Relaxed structures: CoAgAs4

The amount of Ge in CoAgAs4 was varied, by putting it in place of one As atom (10-fold site) in cells of 24 and 6 atoms. In each cell the atoms and the lattice relaxed.

Ge substituting for As (10-fold site) in CoAgAs4 (R-3m), 6.25% Ge, relaxed in PBE (VASP):
{"group": "R3m", "cell": {"a": 8.415, "c": 21.803}, "sites": [["Ag", "3a", 0, 0, 0.0008], ["Ag", "9b", 0.001, 0.5005, 0.9999], ["As", "3a", 0, 0, 0.1311], ["As", "3a", 0, 0, 0.3883], ["As", "3a", 0, 0, 0.6119], ["As", "9b", 0, 0.5, 0.8686], ["As", "9b", 0.0018, 0.5009, 0.3889], ["As", "9b", 0.0045, 0.5023, 0.6107], ["As", "9b", 0.1671, 0.3342, 0.4649], ["Co", "3a", 0, 0, 0.5001], ["Co", "9b", 0.1672, 0.3344, 0.8332], ["Ge", "3a", 0, 0, 0.8689]]}

Ge substituting for As (10-fold site) in CoAgAs4 (R-3m), 25% Ge, relaxed in PBE (VASP):
6
Lattice="-4.1628 0 0 2.0814 -3.6051 0 2.0814 1.2017 7.3746" pbc="T T T"
As -2.081 -1.202 1.298
Ge 0 0 2.871
Co 2.081 -1.202 3.69
As 0 -2.403 4.471
As 2.081 -1.202 6.109
Ag 0 -2.403 7.371
